Relaxed structures: HfSn2S2Se4

One point defect at a time was put into a sheet of HfSn2S2Se4: S vacancy; Se vacancy (next to 2 Hf and 1 Sn). The perfect cell has 27 atoms. Its lattice was held, and the atoms relaxed.

A sheet of HfSn2S2Se4, relaxed in HSE06:
27
Lattice="-2.1052 11.0538 0 -8.5715 -7.3598 0 0 0 16.2084" pbc="T T F"
Se -7.111 -3.263 6.508
Se -7.812 0.421 6.508
Se -1.418 1.639 6.534
Se -8.514 4.106 6.508
Se -2.12 5.324 6.534
Se -2.821 9.008 6.534
S -4.245 -0.808 6.698
S -4.947 2.876 6.698
S -5.648 6.561 6.698
Sn -2.886 -2.459 8.128
Sn -6.387 -1.216 8.08
Hf 0 0 8.104
Sn -3.588 1.226 8.128
Sn -7.089 2.468 8.08
Hf -0.702 3.685 8.104
Sn -4.29 4.91 8.128
Sn -7.791 6.153 8.08
Hf -1.403 7.369 8.104
S -5.028 -2.867 9.51
S -5.73 0.818 9.51
S -6.432 4.502 9.51
Se -7.855 -5.314 9.674
Se -8.557 -1.63 9.674
Se -2.163 -0.412 9.701
Se -9.259 2.055 9.674
Se -2.864 3.273 9.701
Se -3.566 6.957 9.701

A neutral S vacancy in a sheet of HfSn2S2Se4, 27-atom cell, relaxed in HSE06:
26
Lattice="-2.1052 11.0538 0 -8.5715 -7.3598 0 0 0 16.2084" pbc="T T F"
Se -2.425 9.117 6.324
Se -7.143 -3.198 6.51
Se -8.509 4.083 6.533
Se -2.12 5.289 6.48
S -5.715 6.25 6.463
Se -1.558 1.587 6.645
Se -7.656 0.32 6.654
S -4.886 2.692 6.849
Sn -2.901 -2.399 7.545
Hf -9.243 -3.72 8.03
Sn -4.318 4.933 8.04
Sn -7.75 6.15 8.001
Hf -1.498 7.398 8.002
Hf -10.653 3.666 8.143
Sn -7.1 2.469 8.182
Sn -6.645 -1.301 8.446
Sn -3.511 1.442 8.566
S -5.018 -2.854 9.398
Se -3.715 7.141 9.421
S -6.388 4.512 9.523
Se -7.792 -5.302 9.614
Se -2.146 -0.425 9.668
S -5.72 0.788 9.659
Se -9.304 1.996 9.713
Se -8.78 -1.655 9.776
Se -2.802 3.527 9.83

A neutral S vacancy in a sheet of HfSn2S2Se4, 27-atom cell, relaxed in PBEsol:
26
Lattice="-2.0921 10.985 0 -8.5129 -7.313 0 0 0 16.2084" pbc="T T F"
S -5.658 6.212 6.428
Se -2.372 9.084 6.353
Se -7.12 -3.161 6.486
Se -8.515 4.068 6.51
Se -2.092 5.265 6.478
Se -7.67 0.329 6.635
Se -1.536 1.548 6.661
S -4.874 2.687 6.801
Sn -2.821 -2.407 7.564
Hf -9.182 -3.705 8.013
Sn -4.284 4.887 8.04
Sn -7.69 6.124 7.976
Hf -1.487 7.333 8.031
Sn -7.075 2.469 8.169
Hf -10.555 3.647 8.213
Sn -6.599 -1.275 8.429
Sn -3.502 1.425 8.538
S -4.919 -2.813 9.366
S -6.354 4.494 9.537
Se -3.679 7.083 9.464
Se -7.737 -5.245 9.628
Se -2.141 -0.469 9.655
S -5.703 0.808 9.678
Se -8.73 -1.66 9.777
Se -9.271 1.967 9.756
Se -2.754 3.493 9.831

A neutral S vacancy in a sheet of HfSn2S2Se4, 27-atom cell, relaxed in r2SCAN:
26
Lattice="-2.1098 11.0782 0 -8.5984 -7.3775 0 0 0 16.2084" pbc="T T F"
Se -2.46 9.134 6.349
Se -7.167 -3.212 6.505
Se -8.553 4.095 6.524
Se -2.122 5.307 6.488
S -5.729 6.278 6.47
Se -7.71 0.327 6.635
Se -1.545 1.591 6.639
S -4.908 2.718 6.813
Sn -2.917 -2.41 7.598
Hf -9.27 -3.726 8.023
Sn -4.33 4.942 8.049
Sn -7.773 6.156 8.012
Hf -1.501 7.412 8.011
Sn -7.119 2.474 8.163
Hf -10.677 3.67 8.156
Sn -6.658 -1.304 8.424
Sn -3.517 1.441 8.527
S -5.029 -2.861 9.417
Se -3.71 7.146 9.447
S -6.408 4.511 9.538
Se -7.826 -5.312 9.616
S -5.725 0.784 9.644
Se -2.145 -0.417 9.67
Se -9.329 2 9.712
Se -8.795 -1.66 9.766
Se -2.802 3.514 9.824

A neutral Se vacancy (next to 2 Hf and 1 Sn) in a sheet of HfSn2S2Se4, 27-atom cell, relaxed in HSE06:
26
Lattice="-2.1052 11.0538 0 -8.5715 -7.3598 0 0 0 16.2084" pbc="T T F"
Se -7.16 -3.273 6.469
S -4.371 -0.57 6.478
S -5.679 6.293 6.478
Se -8.057 0.439 6.616
Se -1.298 1.549 6.633
Se -8.735 4 6.616
Se -2.041 5.452 6.633
S -4.932 2.879 6.695
Sn -4.813 8.629 7.646
Sn -6.316 -1.197 7.929
Sn -7.717 6.161 7.929
Sn -7.094 2.467 8.042
Sn -3.632 1.204 8.14
Hf -0.765 3.672 8.083
Sn -4.338 4.915 8.14
Hf -8.565 -7.126 8.537
Hf -9.883 -0.206 8.537
S -4.79 -2.821 9.209
S -5.792 0.793 9.484
S -6.499 4.503 9.484
Se -2.208 -0.349 9.738
Se -2.904 3.265 9.682
Se -3.585 6.882 9.738
Se -7.759 -5.111 9.797
Se -8.393 -1.784 9.797
Se -9.345 2.038 9.76

A neutral Se vacancy (next to 2 Hf and 1 Sn) in a sheet of HfSn2S2Se4, 27-atom cell, relaxed in PBEsol:
26
Lattice="-2.0921 10.985 0 -8.5129 -7.313 0 0 0 16.2084" pbc="T T F"
S -4.335 -0.59 6.449
S -5.643 6.279 6.449
Se -7.144 -3.258 6.461
Se -8.048 0.428 6.602
Se -1.256 1.539 6.64
S -4.904 2.861 6.638
Se -8.722 3.967 6.602
Se -1.997 5.431 6.64
Sn -4.809 8.57 7.682
Sn -6.286 -1.195 7.939
Sn -7.68 6.124 7.939
Sn -7.049 2.452 8.034
Sn -3.6 1.205 8.109
Hf -0.762 3.649 8.096
Sn -4.299 4.879 8.109
Hf -8.485 -7.08 8.551
Hf -9.796 -0.196 8.551
S -4.759 -2.804 9.26
S -5.738 0.795 9.494
S -6.439 4.475 9.494
Se -2.184 -0.376 9.716
Se -2.87 3.248 9.698
Se -3.564 6.871 9.716
Se -7.707 -5.068 9.818
Se -8.333 -1.781 9.818
Se -9.28 2.027 9.782

A neutral Se vacancy (next to 2 Hf and 1 Sn) in a sheet of HfSn2S2Se4, 27-atom cell, relaxed in r2SCAN:
26
Lattice="-2.1098 11.0782 0 -8.5984 -7.3775 0 0 0 16.2084" pbc="T T F"
Se -7.186 -3.282 6.469
S -4.386 -0.589 6.474
S -5.703 6.321 6.474
Se -8.084 0.435 6.611
Se -1.304 1.555 6.634
Se -8.764 4.01 6.611
Se -2.048 5.46 6.634
S -4.957 2.883 6.673
Sn -4.842 8.644 7.666
Sn -6.339 -1.202 7.946
Sn -7.743 6.174 7.946
Sn -7.12 2.471 8.049
Sn -3.644 1.211 8.129
Hf -0.763 3.681 8.069
Sn -4.35 4.92 8.129
Hf -8.583 -7.142 8.531
Hf -9.904 -0.205 8.531
S -4.808 -2.829 9.242
S -5.798 0.8 9.5
S -6.504 4.511 9.5
Se -2.199 -0.358 9.722
Se -2.898 3.275 9.68
Se -3.583 6.91 9.722
Se -7.791 -5.129 9.796
Se -8.427 -1.786 9.796
Se -9.379 2.04 9.755
